Crystal record: GeBiInS4 (I-4m2)

GeBiInS4 was built from GeBiSbTe4 (I-4m2; itself made from GeSb2Te4 by substitution) by replacing Te by S, then replacing Sb by In.

Method
LDA: plane-wave DFT (GPAW), gave the structure
PET-OMat-S: machine-learned potential, relaxed for itself

Computing times, on virtual CPUs of a shared server
Method | k-points | One run
LDA (GPAW) | 9×9×9 | 3.5 min on 2 CPUs
TPSS (VASP) | 9×9×9 | not given
PET-OMat-S | n/a | under 1 s on 1 CPU
One run is the wall time to compute the 7-atom cell from scratch, at fixed geometry with those k-points, plus any analysis of its bands, orbitals and charges, which differs between methods.

A machine-learned potential finds that this structure, once disturbed, distorts and gains at least 35 meV per atom. The density of states is a broadened average over interpolated bands, and can be 20% or more from the value at the Fermi level itself. The formation energy's elemental references include the S8 molecule.

Structure
{"space_group": "I-4m2 (No. 119)", "abc_angstrom": [5.4, 5.4, 10.465], "angles": [90, 90, 90], "sites": [["Ge", "2a", 0, 0, 0], ["In", "2b", 0, 0, 0.5], ["S", "4f", 0, 0.5, 0.0103], ["S", "4e", 0, 0, 0.2538], ["Bi", "2d", 0.5, 0, 0.25]]}

Stability
At 0 K, PET-OMat-S finds it unstable, with imaginary vibration at the zone centre (down to 157i cm⁻¹).

Properties
Formation energy (eV/atom): LDA gives −0.387, PET-OMat-S gives −0.253
Volume per atom (Å³): LDA gives 21.79, PET-OMat-S gives 23.47
Density of states at E_F (states/eV per atom): LDA gives 0.13

It has no band gap in LDA.